Relaxed structures: ScPdIn5

In ScPdIn5, every Pd atom was replaced by Rh or Au. Each began in the structure of ScPdIn5, and the atoms and the lattice relaxed within its symmetry.

ScPdIn5 (P4/mmm), relaxed in LDA (VASP):
{"group": "P4/mmm", "cell": {"a": 4.555, "c": 7.117}, "sites": [["In", "1c", 0.5, 0.5, 0], ["In", "4i", 0, 0.5, 0.2882], ["Pd", "1b", 0, 0, 0.5], ["Sc", "1a", 0, 0, 0]]}

ScPdIn5 (P4/mmm), relaxed in BEEF-vdW (VASP):
{"group": "P4/mmm", "cell": {"a": 4.736, "c": 7.388}, "sites": [["In", "1c", 0.5, 0.5, 0], ["In", "4i", 0, 0.5, 0.2881], ["Pd", "1b", 0, 0, 0.5], ["Sc", "1a", 0, 0, 0]]}

ScPdIn5 (P4/mmm), relaxed in r2SCAN+D3(BJ)-ATM (our DFT code):
{"group": "P4/mmm", "cell": {"a": 4.618, "c": 7.223}, "sites": [["In", "1c", 0.5, 0.5, 0], ["In", "4i", 0, 0.5, 0.2893], ["Pd", "1b", 0, 0, 0.5], ["Sc", "1a", 0, 0, 0]]}

ScPdIn5 (P4/mmm), relaxed in optB88-vdW (CP2K):
{"group": "P4/mmm", "cell": {"a": 4.711, "c": 7.346}, "sites": [["In", "1c", 0.5, 0.5, 0], ["In", "4i", 0, 0.5, 0.2883], ["Pd", "1b", 0, 0, 0.5], ["Sc", "1a", 0, 0, 0]]}

ScRhIn5 (P4/mmm), relaxed in r2SCAN+D3(BJ)-ATM (our DFT code):
{"group": "P4/mmm", "cell": {"a": 4.55, "c": 7.27}, "sites": [["In", "1c", 0.5, 0.5, 0], ["In", "4i", 0, 0.5, 0.2948], ["Rh", "1b", 0, 0, 0.5], ["Sc", "1a", 0, 0, 0]]}

ScAuIn5 (P4/mmm), relaxed in LDA (VASP):
{"group": "P4/mmm", "cell": {"a": 4.634, "c": 7.209}, "sites": [["Au", "1b", 0, 0, 0.5], ["In", "1c", 0.5, 0.5, 0], ["In", "4i", 0, 0.5, 0.282], ["Sc", "1a", 0, 0, 0]]}

ScAuIn5 (P4/mmm), relaxed in BEEF-vdW (VASP):
{"group": "P4/mmm", "cell": {"a": 4.864, "c": 7.432}, "sites": [["Au", "1b", 0, 0, 0.5], ["In", "1c", 0.5, 0.5, 0], ["In", "4i", 0, 0.5, 0.2804], ["Sc", "1a", 0, 0, 0]]}

ScAuIn5 (P4/mmm), relaxed in r2SCAN+D3(BJ)-ATM (our DFT code):
{"group": "P4/mmm", "cell": {"a": 4.701, "c": 7.304}, "sites": [["Au", "1b", 0, 0, 0.5], ["In", "1c", 0.5, 0.5, 0], ["In", "4i", 0, 0.5, 0.2833], ["Sc", "1a", 0, 0, 0]]}

ScAuIn5 (P4/mmm), relaxed in optB88-vdW (CP2K):
{"group": "P4/mmm", "cell": {"a": 4.811, "c": 7.403}, "sites": [["Au", "1b", 0, 0, 0.5], ["In", "1c", 0.5, 0.5, 0], ["In", "4i", 0, 0.5, 0.2815], ["Sc", "1a", 0, 0, 0]]}
